Relaxed structures: PtNi2

In PtNi2, every Pt atom was replaced by Fe or Pd. Each began in the structure of PtNi2, and the atoms and the lattice relaxed within its symmetry.

PtNi2 (I4/mmm), spin-polarized, relaxed in PBEsol (VASP):
{"group": "I4/mmm", "cell": {"a": 2.649, "c": 10.322}, "sites": [["Ni", "4e", 0, 0, 0.3253], ["Pt", "2a", 0, 0, 0]]}

PdNi2 (I4/mmm), spin-polarized, relaxed in PBEsol (VASP):
{"group": "I4/mmm", "cell": {"a": 2.615, "c": 10.43}, "sites": [["Ni", "4e", 0, 0, 0.3244], ["Pd", "2a", 0, 0, 0]]}

FeNi2 (I4/mmm), held on the lattice of PtNi2, spin-polarized, relaxed in PBEsol (VASP):
{"group": "I4/mmm", "cell": {"a": 2.649, "c": 10.322}, "sites": [["Fe", "2a", 0, 0, 0], ["Ni", "4e", 0, 0, 0.3343]]}
